Relaxed structures: PdGeSe4

In PdGeSe4, every Se atom was replaced by S or Te. Each began in the structure of PdGeSe4, and the atoms and the lattice relaxed within its symmetry.

PdGeSe4 (P2/m), relaxed in r2SCAN+rVV10 (our DFT code):
{"group": "P2/m", "cell": {"a": 6.262, "b": 3.628, "c": 6.297, "beta": 108.82}, "sites": [["Ge", "1e", 0.5, 0.5, 0], ["Pd", "1a", 0, 0, 0], ["Se", "2m", 0.2494, 0, 0.7574], ["Se", "2n", 0.2402, 0.5, 0.2319]]}

PdGeSe4 (P2/m), relaxed in rVV10 (our DFT code):
{"group": "P2/m", "cell": {"a": 6.088, "b": 3.729, "c": 6.451, "beta": 109.43}, "sites": [["Ge", "1f", 0, 0.5, 0.5], ["Pd", "1a", 0, 0, 0], ["Se", "2m", 0.2566, 0, 0.7548], ["Se", "2n", 0.2458, 0.5, 0.2406]]}

PdGeSe4 (P2/m), relaxed in LDA (VASP):
{"group": "P2/m", "cell": {"a": 5.858, "b": 3.613, "c": 6.251, "beta": 110.15}, "sites": [["Ge", "1f", 0, 0.5, 0.5], ["Pd", "1a", 0, 0, 0], ["Se", "2m", 0.2606, 0, 0.7589], ["Se", "2n", 0.2496, 0.5, 0.2437]]}

PdGeSe4 (P2/m), relaxed in optPBE-vdW (VASP):
{"group": "P2/m", "cell": {"a": 6.385, "b": 3.702, "c": 6.387, "beta": 108.6}, "sites": [["Ge", "1e", 0.5, 0.5, 0], ["Pd", "1a", 0, 0, 0], ["Se", "2m", 0.2494, 0, 0.7568], ["Se", "2n", 0.2374, 0.5, 0.2314]]}

PdGeSe4 (P2/m), relaxed in vdW-DF-cx (SIESTA):
{"group": "P2/m", "cell": {"a": 6.04, "b": 3.676, "c": 6.364, "beta": 109.54}, "sites": [["Ge", "1f", 0, 0.5, 0.5], ["Pd", "1a", 0, 0, 0], ["Se", "2m", 0.2587, 0, 0.7566], ["Se", "2n", 0.249, 0.5, 0.2425]]}

PdGeS4 (P2/m), relaxed in r2SCAN+rVV10 (our DFT code):
{"group": "P2/m", "cell": {"a": 5.963, "b": 3.447, "c": 6.058, "beta": 108.62}, "sites": [["Ge", "1e", 0.5, 0.5, 0], ["Pd", "1a", 0, 0, 0], ["S", "2m", 0.2539, 0, 0.765], ["S", "2n", 0.2407, 0.5, 0.2264]]}

PdGeS4 (P2/m), relaxed in rVV10 (our DFT code):
{"group": "P2/m", "cell": {"a": 6.005, "b": 3.521, "c": 6.086, "beta": 109.06}, "sites": [["Ge", "1f", 0, 0.5, 0.5], ["Pd", "1a", 0, 0, 0], ["S", "2m", 0.2418, 0, 0.7488], ["S", "2n", 0.2325, 0.5, 0.2409]]}

PdGeS4 (P2/m), relaxed in LDA (VASP):
{"group": "P2/m", "cell": {"a": 5.835, "b": 3.424, "c": 5.913, "beta": 109.1}, "sites": [["Ge", "1f", 0, 0.5, 0.5], ["Pd", "1a", 0, 0, 0], ["S", "2m", 0.2434, 0, 0.7503], ["S", "2n", 0.233, 0.5, 0.2402]]}

PdGeS4 (P2/m), relaxed in optPBE-vdW (VASP):
{"group": "P2/m", "cell": {"a": 6.055, "b": 3.502, "c": 6.177, "beta": 108.44}, "sites": [["Ge", "1e", 0.5, 0.5, 0], ["Pd", "1a", 0, 0, 0], ["S", "2m", 0.2539, 0, 0.7666], ["S", "2n", 0.2383, 0.5, 0.2241]]}

PdGeS4 (P2/m), relaxed in vdW-DF-cx (SIESTA):
{"group": "P2/m", "cell": {"a": 5.922, "b": 3.471, "c": 6.009, "beta": 109.25}, "sites": [["Ge", "1f", 0, 0.5, 0.5], ["Pd", "1a", 0, 0, 0], ["S", "2m", 0.2461, 0, 0.7526], ["S", "2n", 0.2369, 0.5, 0.2408]]}

PdGeTe4 (P2/m), relaxed in r2SCAN+rVV10 (our DFT code):
{"group": "P2/m", "cell": {"a": 6.45, "b": 4.018, "c": 6.754, "beta": 114.27}, "sites": [["Ge", "1f", 0, 0.5, 0.5], ["Pd", "1a", 0, 0, 0], ["Te", "2m", 0.2672, 0, 0.781], ["Te", "2n", 0.2575, 0.5, 0.2543]]}

PdGeTe4 (P2/m), relaxed in rVV10 (our DFT code) (doubtful: it relaxed to a cell whose proportions differ from the given one's by over 8%):
{"group": "P2/m", "cell": {"a": 6.56, "b": 4.166, "c": 6.911, "beta": 115.88}, "sites": [["Ge", "1f", 0, 0.5, 0.5], ["Pd", "1a", 0, 0, 0], ["Te", "2m", 0.2708, 0, 0.7892], ["Te", "2n", 0.2645, 0.5, 0.258]]}

PdGeTe4 (P2/m), relaxed in LDA (VASP):
{"group": "P2/m", "cell": {"a": 6.231, "b": 3.951, "c": 6.712, "beta": 113.61}, "sites": [["Ge", "1f", 0, 0.5, 0.5], ["Pd", "1a", 0, 0, 0], ["Te", "2m", 0.274, 0, 0.7815], ["Te", "2n", 0.2664, 0.5, 0.2511]]}

PdGeTe4 (P2/m), relaxed in optPBE-vdW (VASP):
{"group": "P2/m", "cell": {"a": 6.563, "b": 4.133, "c": 6.873, "beta": 115.43}, "sites": [["Ge", "1f", 0, 0.5, 0.5], ["Pd", "1a", 0, 0, 0], ["Te", "2m", 0.2692, 0, 0.7874], ["Te", "2n", 0.2608, 0.5, 0.2559]]}

PdGeTe4 (P2/m), relaxed in vdW-DF-cx (SIESTA):
{"group": "P2/m", "cell": {"a": 6.369, "b": 4.009, "c": 6.86, "beta": 113.19}, "sites": [["Ge", "1f", 0, 0.5, 0.5], ["Pd", "1a", 0, 0, 0], ["Te", "2m", 0.2746, 0, 0.7808], ["Te", "2n", 0.268, 0.5, 0.2512]]}

PdGeS4 (P2/m), held on the lattice of PdGeSe4, relaxed in r2SCAN+rVV10 (our DFT code):
{"group": "P2/m", "cell": {"a": 6.262, "b": 3.628, "c": 6.297, "beta": 108.82}, "sites": [["Ge", "1e", 0.5, 0.5, 0], ["Pd", "1a", 0, 0, 0], ["S", "2m", 0.2575, 0, 0.7814], ["S", "2n", 0.2314, 0.5, 0.2066]]}

PdGeS4 (P2/m), held on the lattice of PdGeSe4, relaxed in rVV10 (our DFT code):
{"group": "P2/m", "cell": {"a": 6.088, "b": 3.729, "c": 6.451, "beta": 109.43}, "sites": [["Ge", "1f", 0, 0.5, 0.5], ["Pd", "1a", 0, 0, 0], ["S", "2m", 0.2299, 0, 0.7454], ["S", "2n", 0.2174, 0.5, 0.2302]]}

PdGeS4 (P2/m), held on the lattice of PdGeSe4, relaxed in LDA (VASP):
{"group": "P2/m", "cell": {"a": 5.857, "b": 3.613, "c": 6.251, "beta": 110.15}, "sites": [["Ge", "1f", 0, 0.5, 0.5], ["Pd", "1a", 0, 0, 0], ["S", "2m", 0.233, 0, 0.7494], ["S", "2n", 0.2193, 0.5, 0.2319]]}

PdGeS4 (P2/m), held on the lattice of PdGeSe4, relaxed in optPBE-vdW (VASP):
{"group": "P2/m", "cell": {"a": 6.384, "b": 3.703, "c": 6.385, "beta": 108.57}, "sites": [["Ge", "1f", 0, 0.5, 0.5], ["Pd", "1a", 0, 0, 0], ["S", "2m", 0.2179, 0, 0.7422], ["S", "2n", 0.2052, 0.5, 0.2277]]}

PdGeS4 (P2/m), held on the lattice of PdGeSe4, relaxed in vdW-DF-cx (SIESTA):
{"group": "P2/m", "cell": {"a": 6.039, "b": 3.676, "c": 6.364, "beta": 109.55}, "sites": [["Ge", "1f", 0, 0.5, 0.5], ["Pd", "1a", 0, 0, 0], ["S", "2m", 0.2318, 0, 0.7488], ["S", "2n", 0.2193, 0.5, 0.2293]]}
